Crystal record: ZrTi2Pd3Si3 (P3m1)

ZrTi2Pd3Si3 was built from ZrTi2Pt3Si3 (P3m1; itself made from TiPtSi by substitution) by replacing Pt by Pd.

HSE06: hybrid DFT (our DFT code), gave the structure
r2SCAN: meta-GGA DFT (our DFT code), relaxed for itself
PET-OMat-S: machine-learned potential, relaxed for itself
rSCAN: meta-GGA DFT (GPAW), at the HSE06 geometry

Computing times, on virtual CPUs of a shared AMD EPYC server
Method | k-points | One run
HSE06 (our DFT code) | 7×7×3 | 67 s on 4 CPUs
r2SCAN (our DFT code) | 7×7×3 | 44 s on 1 CPU
rSCAN (GPAW) | 7×7×3 | not given
SCAN+rVV10 (VASP) | 7×7×3 | not given
PET-OMat-S | n/a | under 1 s on 1 CPU
One run is the wall time to compute the 9-atom cell from scratch, at fixed geometry with those k-points, plus any analysis of its bands, orbitals and charges, which differs between methods.

data_ZrTi2Pd3Si3
_symmetry_space_group_name_H-M 'P3m1'
_symmetry_Int_Tables_number 156
_cell_length_a 4.173
_cell_length_b 4.173
_cell_length_c 10.239
_cell_angle_alpha 90
_cell_angle_beta 90
_cell_angle_gamma 120
loop_
_atom_site_label
_atom_site_fract_x
_atom_site_fract_y
_atom_site_fract_z
Si1 0 0 0.0034
Si2 0.6667 0.3333 0.6734
Si3 0.3333 0.6667 0.3251
Ti1 0.3333 0.6667 0.8357
Ti2 0.6667 0.3333 0.1637
Zr1 0 0 0.501
Pd1 0 0 0.7589
Pd2 0.6667 0.3333 0.4078
Pd3 0.3333 0.6667 0.0811

Property | Method and value
Band gap (eV) | HSE06 gives 1.08, r2SCAN gives 0.85, rSCAN gives 0.86
Formation energy (eV/atom) | HSE06 gives −0.816, r2SCAN gives −0.743, PET-OMat-S gives −0.676
Volume per atom (Å³) | HSE06 gives 17.15, r2SCAN gives 17.32, PET-OMat-S gives 17.54
Bulk modulus (GPa) | PET-OMat-S gives 142
Harmonic-mean electron mass (m_e) | r2SCAN gives 1.005
Harmonic-mean hole mass (m_e) | r2SCAN gives 0.75
Shear modulus (GPa) | PET-OMat-S gives 58
Debye temperature from elasticity (K) | PET-OMat-S gives 393

In HSE06 the gap is indirect.

At 0 K, HSE06 finds no imaginary vibration at the zone centre.